Crystal record: Na5Co2S4Br (I4mm)

The starting structure is a calculated one from the Open Quantum Materials Database.

We optimised the atoms and lattice with plane-wave PBEsol in VASP, keeping the symmetry. We then ran the hybrid HSE06 (VASP) on the result.

Computing times, on virtual CPUs of a shared Intel Xeon server
Method | k-points | One run
PBEsol (VASP) | 6×6×6 | not given
r2SCAN (VASP) | 6×6×6 | not given
HSE06 (VASP) | 3×3×3 | not given
PBEsol+DMFT (w2dynamics) | 6×6×6 | 11 min on 8 CPUs
One run is the wall time to compute the 12-atom cell from scratch, at fixed geometry with those k-points, plus any analysis of its bands, orbitals and charges, which differs between methods. DMFT's k-points and times are for primitive cells, which can have fewer atoms, and one run covers its bands and all the iterations of its loop.

The formation energy's elemental references include the Br2 molecule and the S8 molecule. Bulk Na5Co2S4Br was computed with one antiparallel order, which can lower its symmetry. At its relaxed geometry under PBEsol, the parallel order ends about 185 meV per magnetic atom higher, and no other order was tried.

The crystal is tetragonal (I4mm). Its primitive cell in POSCAR format:
Na5Co2S4Br
1.0
-4.4889 4.4889 3.0428
4.4889 -4.4889 3.0428
4.4889 4.4889 -3.0428
Na S Co Br
5 4 2 1
Direct
0.9987 0.9987 0
0.8526 0.8526 0.4308
0.4217 0.8526 0
0.4217 0.4217 0.5692
0.8526 0.4217 0
0.2613 0.9449 0.3163
0.9449 0.2613 0.3163
0.6286 0.9449 0.6837
0.9449 0.6286 0.6837
0.6946 0.1946 0.5
0.1945 0.6945 0.5
0.4697 0.4697 0

Property | Method and value
Band gap (eV) | PBEsol gives 0.38, HSE06 gives 3.56
Formation energy (eV/atom) | PBEsol gives −0.883
Volume per atom (Å³) | PBEsol gives 20.44

In PBEsol the gap is indirect; the valence edge is mainly Co d; the conduction edge is mainly Co d. Dynamical mean-field theory (PBEsol+DMFT in w2dynamics; U = 8.1 eV and J = 0.88 eV on Co d; a static U of 3 eV on Br p and 3 eV on S p) describes the paramagnet at 600 K. Such results depend on U and J, and a gap is typically 0.6 eV off. The paramagnet is an insulator, whose states are 68% Co d just below the gap and 72% just above. It has a gap of about 2.2 eV and unscreened d moments of up to 2.8 μB.

The measured lattice constant a is 9.1458 Å at 293 K (Stüble et al., 2016), while PBEsol gives 8.978 Å. The measured lattice constant c is 6.2559 Å at 293 K (Stüble et al., 2016), while PBEsol gives 6.086 Å. The measured volume per atom is 21.8 Å³ at 293 K (Stüble et al., 2016), while PBEsol gives 20.44 Å³.

At 0 K, the machine-learned potential PET-OMat-S finds no imaginary vibration at the zone centre.